Orthorhombic Lu3MnO6 from first principles

The starting structure is that of La3GaO6 (Cmc21), with Ga replaced by Mn, and La replaced by Lu. With the Lu_3 pseudopotential, Lu's bonds to O and F come out up to about 1% shorter than in all-electron runs with the same functional, and volumes up to 4% smaller.

Method
VASP relaxed the atoms and the lattice in PBE+U, with PBE PAW potentials (O, Mn_pv, Lu_3), a 520 eV cutoff, Gaussian smearing of 0.05 eV, U = 3.9 eV on Mn d and 4×4×4 k-points along the computed cell's own vectors. r2SCAN was run once at that geometry, with no U, from the same starting spins. The spins are collinear and spin–orbit coupling is left out, so no moment has an orbital part. An atom's moment is the part within a sphere round it, so the atoms' moments needn't add up to the cell's. In a test, such moments on V to Ni lay typically 0.2 to 0.4 μB from measured ordered moments. In a test, a search of spin orders like the one below ended with antiparallel spins for three in four known antiferromagnets, and with parallel ones for seven in eight ferromagnets.

Computing times, on virtual CPUs of a shared Intel Xeon server
Method | k-points | Work | Runs | Total CPU time
PBE+U (VASP) | 4×4×4 | 1 cell of 20 atoms, relaxed | 5 | 1.9 h
r2SCAN (VASP) | 4×4×4 | 1 cell of 20 atoms, fixed geometry | 1 | 69 min
A total includes any relaxation, mostly from another method's geometry, and further runs for band edges, spin states, other properties or references, whose cells and meshes can differ.

The PBE+U formation energy is against the pure elements, each relaxed by the same method but with no U on Mn. It includes the fitted corrections of Wang et al. (2021) that the Materials Project uses: −0.687 eV for each O and −1.668 eV for each Mn. In a test on known compounds, such values lay typically 0.05 eV per atom from measured enthalpies, and over 0.18 in one case of ten. It doesn't show whether the crystal is stable against other compounds.

Structure
The crystal is orthorhombic (Cmc21). Its 20-atom cell in fractional coordinates:
a, b, c = 6.909, 6.909, 5.331 Å; α, β, γ = 90°, 90°, 100.97°
O 0.3576 0.3247 0.8179
O 0.3247 0.3576 0.3179
O 0.5959 0.0997 0.3366
O 0.0997 0.5959 0.8366
O 0.023 0.977 0.7324
O 0.2198 0.7802 0.3434
O 0.7802 0.2198 0.8434
O 0.977 0.023 0.2324
O 0.9003 0.4041 0.3366
O 0.4041 0.9003 0.8366
O 0.6753 0.6424 0.8179
O 0.6424 0.6753 0.3179
Mn 0.1433 0.8567 0.0254
Mn 0.8567 0.1433 0.5254
Lu 0.3259 0.09 0.5401
Lu 0.09 0.3259 0.0401
Lu 0.3965 0.6035 0.5956
Lu 0.6035 0.3965 0.0956
Lu 0.91 0.6741 0.5401
Lu 0.6741 0.91 0.0401

Spin moments in μB, in the same order of atoms:
PBE+U: 0.00 0.00 −0.03 0.03 0.01 −0.02 0.02 −0.01 −0.03 0.03 0.00 0.00 3.80 −3.80 0.00 0.00 0.01 −0.01 0.00 0.00
r2SCAN: 0.00 0.00 −0.06 0.06 0.02 0.01 −0.01 −0.02 −0.06 0.06 0.00 0.00 3.62 −3.62 0.00 0.00 0.01 −0.01 0.00 0.00

Results
Property | Method and value
Net spin moment of the 20-atom cell | PBE+U gives 0.00 μB, r2SCAN gives 0.00 μB
Formation energy | PBE+U gives −3.531 eV/atom
Volume | PBE+U gives 12.49 Å³ per atom

In PBE+U the state given has antiparallel spins that cancel, and a gap at the computed k-points. Its spins started with sizes of 5 μB on Mn. The crystal was first relaxed from a start with parallel spins, and one other pattern of signs was then tried at that geometry. That lay 5 meV per atom of Mn below the first state, so it was relaxed in its turn and is the one given. The first had parallel spins, with a net moment of 8.00 μB for this cell. So small a difference leaves the true order open. The relaxation kept the symmetry of the atoms and their starting spins. Any distortions of under 0.02 Å were then averaged out.